Relaxed structures: HfNi2Te3

Films of HfNi2Te3 were cut with (001) or (110) faces. Each has the bulk's composition, and bare surfaces. Indices refer to the conventional cell of the ordered crystal (C2/m). The in-plane lattice was held at the bulk's, and all atoms relaxed.

HfNi2Te3 (C2/m), relaxed in PBEsol:
{"group": "C2/m", "cell": {"a": 19.727, "b": 3.794, "c": 7.207, "beta": 99.54}, "sites": [["Hf", "4i", 0.1481, 0.5, 0.046], ["Ni", "4i", 0.051, 0, 0.14], ["Ni", "4i", 0.2171, 0.5, 0.4121], ["Te", "4i", 0.0732, 0, 0.8046], ["Te", "4i", 0.0873, 0.5, 0.3673], ["Te", "4i", 0.2443, 0.5, 0.7707]]}

The (001) surface of HfNi2Te3 (C2/m), 14.2 Å film, relaxed in r2SCAN:
24
Lattice="3.8754 0 0 -1.9377 10.0514 0 0 0 25.9645" pbc="T T F"
Te 0 7.613 6.735
Ni 0 5.141 6.753
Te 1.938 3.943 7.617
Te 0 0.543 8.039
Ni 1.938 8.042 8.347
Hf 0 5.952 9.058
Hf 1.938 1.802 9.68
Ni 1.938 9.742 10.395
Te 1.938 7.194 10.719
Te 0 3.674 11.064
Te 1.938 0.178 11.949
Ni 1.938 2.702 12.315
Ni 0 3.697 13.65
Te 0 6.221 14.016
Te 1.938 2.725 14.9
Te 1.938 9.257 15.245
Ni 1.938 6.708 15.569
Hf 0 4.596 16.285
Hf 1.938 0.447 16.906
Ni 1.938 8.408 17.617
Te 1.938 5.855 17.925
Te 0 2.456 18.347
Ni 1.938 1.257 19.211
Te 0 8.837 19.229

The (001) surface of HfNi2Te3 (C2/m), 14.2 Å film, relaxed in PBEsol:
24
Lattice="3.7945 0 0 -1.8973 9.8636 0 0 0 25.9645" pbc="T T F"
Ni 0 5.009 6.749
Te 0 7.47 6.781
Te 1.897 3.781 7.629
Te 0 0.483 8.037
Ni 1.897 7.826 8.439
Hf 0 5.787 9.078
Hf 1.897 1.722 9.723
Ni 1.897 9.513 10.396
Te 1.897 6.99 10.807
Te 0 3.599 11.077
Te 1.897 0.098 11.996
Ni 1.897 2.604 12.339
Ni 0 3.675 13.626
Te 0 6.181 13.968
Te 1.897 2.68 14.888
Te 1.897 9.152 15.158
Ni 1.897 6.63 15.569
Hf 0 4.557 16.242
Hf 1.897 0.492 16.887
Ni 1.897 8.317 17.526
Te 1.897 5.796 17.928
Te 0 2.498 18.336
Ni 1.897 1.271 19.215
Te 0 8.673 19.183

The (110) surface of HfNi2Te3 (C2/m), 11.2 Å film, relaxed in r2SCAN:
36
Lattice="7.308 -0.057 0 -1.7369 10.0883 0 0 0 23.5223" pbc="T T F"
Te 3.703 8.432 6.017
Te 0.821 5.529 6.91
Hf 5.866 7.183 7.182
Te 6.438 1.928 7.404
Ni 4.665 9.576 8.103
Te -0.028 9.35 8.2
Ni 3.341 7.494 8.303
Ni 2.181 5.308 9.003
Te 4.704 5.519 9.073
Hf -0.202 3.965 9.273
Ni 0.427 1.198 9.427
Te 2.315 2.85 9.8
Te 3.155 9.431 10.095
Hf 5.733 8.253 10.384
Ni 3.286 6.947 10.659
Te 0.768 6.377 10.838
Te 5.632 2.9 11.494
Ni 6.471 0.464 11.751
Ni 0.814 2.433 11.771
Te 1.653 -0.004 12.029
Te 4.78 6.607 12.684
Ni 2.262 6.037 12.863
Hf -0.185 4.732 13.138
Te 2.393 3.554 13.427
Te 4.97 0.047 13.722
Ni 6.858 1.698 14.096
Hf -1.558 9.077 14.25
Te 0.844 7.465 14.449
Ni 3.367 7.677 14.519
Ni 2.207 5.491 15.219
Te 5.576 3.634 15.322
Ni 0.883 3.409 15.42
Te 0.847 0.968 16.119
Hf -0.317 5.801 16.34
Te 4.727 7.456 16.612
Te 1.845 4.552 17.506

The (110) surface of HfNi2Te3 (C2/m), 11.2 Å film, relaxed in PBEsol:
36
Lattice="7.2066 0.0001 0 -1.6355 9.9103 0 0 0 23.5223" pbc="T T F"
Te 3.644 8.385 6.077
Te 0.899 5.461 7.004
Hf 5.797 7.1 7.224
Te 6.439 1.953 7.485
Ni 4.67 9.446 8.148
Te 0.094 9.157 8.218
Ni 3.292 7.382 8.316
Ni 2.222 5.194 9.071
Te 4.696 5.436 9.13
Hf -0.123 3.897 9.363
Ni 0.49 1.101 9.521
Te 2.396 2.774 9.855
Te 3.119 9.323 10.114
Hf 5.702 8.143 10.371
Ni 3.274 6.861 10.682
Te 0.793 6.293 10.86
Te 5.544 2.9 11.547
Ni 6.37 0.495 11.75
Ni 0.837 2.41 11.772
Te 1.662 0.005 11.975
Te 4.778 6.523 12.662
Ni 2.297 5.955 12.84
Hf -0.131 4.672 13.151
Te 2.452 3.492 13.409
Te 4.811 0.131 13.667
Ni 6.717 1.804 14.001
Hf 5.694 8.918 14.159
Te 0.875 7.379 14.392
Ni 3.349 7.622 14.451
Ni 2.28 5.433 15.207
Te 5.477 3.658 15.304
Ni 0.901 3.369 15.375
Te 0.768 0.952 16.037
Hf -0.225 5.716 16.298
Te 4.672 7.354 16.519
Te 1.927 4.43 17.445
